PtCuNi2Al4 (Amm2)

PtCuNi2Al4 was built from RhCoNi2Al4 (Amm2; itself made from NiAl by substitution) by replacing Rh by Pt, then replacing Co by Cu.

VASP relaxed the cell in r2SCAN, with PBE PAW potentials (Al, Ni, Cu, Pt), a 500 eV cutoff, Gaussian smearing of 0.1 eV. A copy was also relaxed with the machine-learned potential MACE-MPA-0.

Computing times, on virtual CPUs of a shared Intel Xeon server
Method | k-points | One run
r2SCAN (VASP) | 13×7×7 | not given
r2SCAN (GPAW) | 13×7×7 | 5.6 min on 8 CPUs
MACE-MPA-0 | n/a | under 1 s on 1 CPU
One run is the wall time to compute the 8-atom cell from scratch, at fixed geometry with those k-points, plus any analysis of its bands, orbitals and charges, which differs between methods.

The properties listed below are for a state with no moment on Ni. The density of states is a broadened average over interpolated bands, and can be 20% or more from the value at the Fermi level itself.

data_PtCuNi2Al4
_symmetry_space_group_name_H-M 'Amm2'
_symmetry_Int_Tables_number 38
_cell_length_a 2.979
_cell_length_b 5.865
_cell_length_c 11.626
_cell_angle_alpha 90
_cell_angle_beta 90
_cell_angle_gamma 90
loop_
_atom_site_label
_atom_site_fract_x
_atom_site_fract_y
_atom_site_fract_z
Al1 0.5 0.2436 0.3773
Al2 0.5 0.2303 0.1229
Cu1 0 0 0.504
Ni1 0 0 0.9962
Ni2 0 0 0.2524
Pt1 0 0 0.7471

At 0 K, MACE-MPA-0 finds no imaginary vibration in a supercell of 16 atoms.

Property | Method and value
Formation energy (eV/atom) | r2SCAN gives −0.668, MACE-MPA-0 gives −0.614
Volume per atom (Å³) | r2SCAN gives 12.69, MACE-MPA-0 gives 12.95
Bulk modulus (GPa) | MACE-MPA-0 gives 162
Density of states at E_F (states/eV per atom) | r2SCAN gives 0.30

It has no band gap in r2SCAN.